Y5ScAsS5 (P1)

This crystal was modelled from Sc6AsS5 (C2/m) by replacing 83.3% of the Sc by Y in an ordered pattern.

r2SCAN: meta-GGA DFT, gave the structure
HSE06: hybrid DFT, relaxed for itself
PBEsol: plane-wave DFT, relaxed for itself

Computing times, on virtual CPUs of a shared AMD EPYC server
Method | k-points | One run
r2SCAN | 6×6×6 | 2.4 min on 2 CPUs
PBEsol | 6×6×6 | 2.5 min on 1 CPU
r2SCAN+SOC | 6×6×6 | 95 s on 8 CPUs
HSE06 | 6×6×6 | 2 min on 8 CPUs
HISS | 6×6×6 | 2.3 min on 8 CPUs
One run is the wall time to compute the 12-atom cell from scratch, at fixed geometry with those k-points, plus any analysis of its bands, orbitals and charges, which differs between methods.

The formation energy's elemental references include the S8 molecule. HSE06 tends to make a metal's bands too wide and its moments too large, so a GGA is often nearer to measurement. The density of states is a broadened average over interpolated bands, and can be 20% or more from the value at the Fermi level itself.

The crystal is triclinic, P1 (No. 1), with a = 6.771 Å, b = 6.773 Å, c = 6.775 Å, α = 99.5°, β = 99.7°, γ = 119.9°. Its sites are S (0.499, 0.491, 0.495), (0.661, 0.326, 0.004), (0.335, 0.677, 0.006), (0.822, 0.163, 0.493), (0.173, 0.841, 0.497); Y (0.250, 0.254, 0.747), (0.748, 0.748, 0.252), (0.916, 0.580, 0.747), (0.085, 0.420, 0.253), (0.583, 0.913, 0.749); Sc (0.417, 0.085, 0.253); As (0.010, 0.002, 0.006).

At 0 K, PBEsol finds no imaginary vibration at the zone centre. Its r2SCAN energy of mixing from Sc6AsS5 and Y6AsS5 in the C2/m structure is +12 meV/atom.

Property | Method and value
Formation energy (eV/atom) | r2SCAN gives −2.199, HSE06 gives −2.113, PBEsol gives −2.037
Volume per atom (Å³) | r2SCAN gives 21.15, HSE06 gives 20.90, PBEsol gives 20.38
Bulk modulus (GPa) | r2SCAN gives 95, PBEsol gives 99
Density of states within 0.4 eV of E_F (states/eV per atom) | r2SCAN gives 0.42, HSE06 gives 0.36, PBEsol gives 0.42

It has no band gap in r2SCAN, and the states at the Fermi level are mainly Y d and Sc d. It has none in HSE06 or HISS either.